Relaxed structures: K3YCl6

In K3YCl6, a fraction x of the K atoms was replaced by Na. Every composition used one cell of 10 atoms with 3 of these sites, and the atoms and the lattice relaxed.

K3YCl6 (R-3), relaxed in WC (GPAW):
{"group": "R-3", "cell": {"a": 7.749, "c": 18.384}, "sites": [["Cl", "18f", 0.0352, 0.2883, 0.5842], ["K", "3a", 0, 0, 0], ["K", "6c", 0, 0, 0.2809], ["Y", "3b", 0, 0, 0.5]]}

K3YCl6 (R-3), relaxed in r2SCAN (GPAW):
{"group": "R-3", "cell": {"a": 7.79, "c": 18.369}, "sites": [["Cl", "18f", 0.0375, 0.2905, 0.5845], ["K", "3a", 0, 0, 0], ["K", "6c", 0, 0, 0.2783], ["Y", "3b", 0, 0, 0.5]]}

K3YCl6 (R-3), relaxed in TM (VASP):
{"group": "R-3", "cell": {"a": 7.789, "c": 18.068}, "sites": [["Cl", "18f", 0.0377, 0.2902, 0.5857], ["K", "3a", 0, 0, 0], ["K", "6c", 0, 0, 0.2765], ["Y", "3b", 0, 0, 0.5]]}

K2NaYCl6 (R-3), relaxed in WC (GPAW):
{"group": "R-3", "cell": {"a": 7.442, "c": 17.851}, "sites": [["Cl", "18f", 0.0194, 0.424, 0.2518], ["K", "6c", 0, 0, 0.2684], ["Na", "3a", 0, 0, 0], ["Y", "3b", 0, 0, 0.5]]}

K2NaYCl6 (R-3), relaxed in r2SCAN (GPAW):
{"group": "R-3", "cell": {"a": 7.468, "c": 17.787}, "sites": [["Cl", "18f", 0.0152, 0.424, 0.2514], ["K", "6c", 0, 0, 0.2619], ["Na", "3a", 0, 0, 0], ["Y", "3b", 0, 0, 0.5]]}

KNa2YCl6 (R-3), relaxed in TM (VASP):
{"group": "R-3", "cell": {"a": 7.176, "c": 19.141}, "sites": [["Cl", "18f", 0.0157, 0.7168, 0.4159], ["K", "3a", 0, 0, 0], ["Na", "6c", 0, 0, 0.3124], ["Y", "3b", 0, 0, 0.5]]}

KNa2YCl6 (R-3), relaxed in HSE06 (VASP):
{"group": "R-3", "cell": {"a": 7.366, "c": 19.076}, "sites": [["Cl", "18f", 0.0122, 0.29, 0.4156], ["K", "3a", 0, 0, 0], ["Na", "6c", 0, 0, 0.3043], ["Y", "3b", 0, 0, 0.5]]}

Na3YCl6 (R-3), relaxed in WC (GPAW):
{"group": "R-3", "cell": {"a": 7.036, "c": 18.453}, "sites": [["Cl", "18f", 0.023, 0.7167, 0.5863], ["Na", "3a", 0, 0, 0], ["Na", "6c", 0, 0, 0.3007], ["Y", "3b", 0, 0, 0.5]]}

Na3YCl6 (R-3), relaxed in HSE06 (VASP):
{"group": "R-3", "cell": {"a": 7.061, "c": 18.771}, "sites": [["Cl", "18f", 0.0211, 0.715, 0.5858], ["Na", "3a", 0, 0, 0], ["Na", "6c", 0, 0, 0.3016], ["Y", "3b", 0, 0, 0.5]]}
